Relaxed structures: MgLi

Superlattices of MgLi and MgAu were built with (111) interfaces. Each has n planes of Li and then n of Au, and n was varied. Each stands free: its atoms and lattice relaxed, so the two kinds of layer share one in-plane lattice. The two pure crystals are given unstrained, in the same structure.

Mg2LiAu (Fm-3m), 1 + 1 superlattice, relaxed in PBEsol (VASP):
{"group": "Fm-3m", "cell": {"a": 6.509}, "sites": [["Au", "4a", 0, 0, 0], ["Li", "4b", 0, 0, 0.5], ["Mg", "8c", 0.25, 0.25, 0.25]]}

Mg2LiAu (R-3m), 4 + 4 superlattice, relaxed in PBEsol (VASP):
{"group": "R-3m", "cell": {"a": 4.649, "c": 46.183}, "sites": [["Au", "6c", 0, 0, 0.1865], ["Au", "6c", 0, 0, 0.4356], ["Li", "6c", 0, 0, 0.0652], ["Li", "6c", 0, 0, 0.3125], ["Mg", "3a", 0, 0, 0], ["Mg", "3b", 0, 0, 0.5], ["Mg", "6c", 0, 0, 0.127], ["Mg", "6c", 0, 0, 0.2461], ["Mg", "6c", 0, 0, 0.3764]]}
